Relaxed structures: AgInO2

In AgInO2, one Ag atom in 7 was replaced by Mg, Zn or Pb. All runs used one cell of 28 atoms, in which the atoms and the lattice relaxed.

Mg substituting for Ag in AgInO2 (R-3m), 1 in 7, relaxed in PBEsol (Quantum ESPRESSO):
{"group": "R-3", "cell": {"a": 8.693, "c": 18.791}, "sites": [["Ag", "18f", 0.043, 0.8114, 0.6672], ["In", "3b", 0, 0, 0.5], ["In", "18f", 0.0476, 0.8096, 0.165], ["Mg", "3a", 0, 0, 0], ["O", "6c", 0, 0, 0.1024], ["O", "18f", 0.0465, 0.8086, 0.5574], ["O", "18f", 0.047, 0.8121, 0.7772]]}

Zn substituting for Ag in AgInO2 (R-3m), 1 in 7, relaxed in PBEsol (Quantum ESPRESSO):
{"group": "R-3", "cell": {"a": 8.708, "c": 18.713}, "sites": [["Ag", "18f", 0.0419, 0.8132, 0.6678], ["In", "3b", 0, 0, 0.5], ["In", "18f", 0.0473, 0.8078, 0.1642], ["O", "6c", 0, 0, 0.0986], ["O", "18f", 0.0458, 0.814, 0.7785], ["O", "18f", 0.0468, 0.8091, 0.5575], ["Zn", "3a", 0, 0, 0]]}

Pb substituting for Ag in AgInO2 (R-3m), 1 in 7, relaxed in PBEsol (Quantum ESPRESSO):
{"group": "R-3", "cell": {"a": 8.67, "c": 19.205}, "sites": [["Ag", "18f", 0.0539, 0.2472, 0.6655], ["In", "3b", 0, 0, 0.5], ["In", "18f", 0.0479, 0.2392, 0.1726], ["O", "6c", 0, 0, 0.1211], ["O", "18f", 0.0506, 0.2473, 0.7736], ["O", "18f", 0.053, 0.2404, 0.5571], ["Pb", "3a", 0, 0, 0]]}
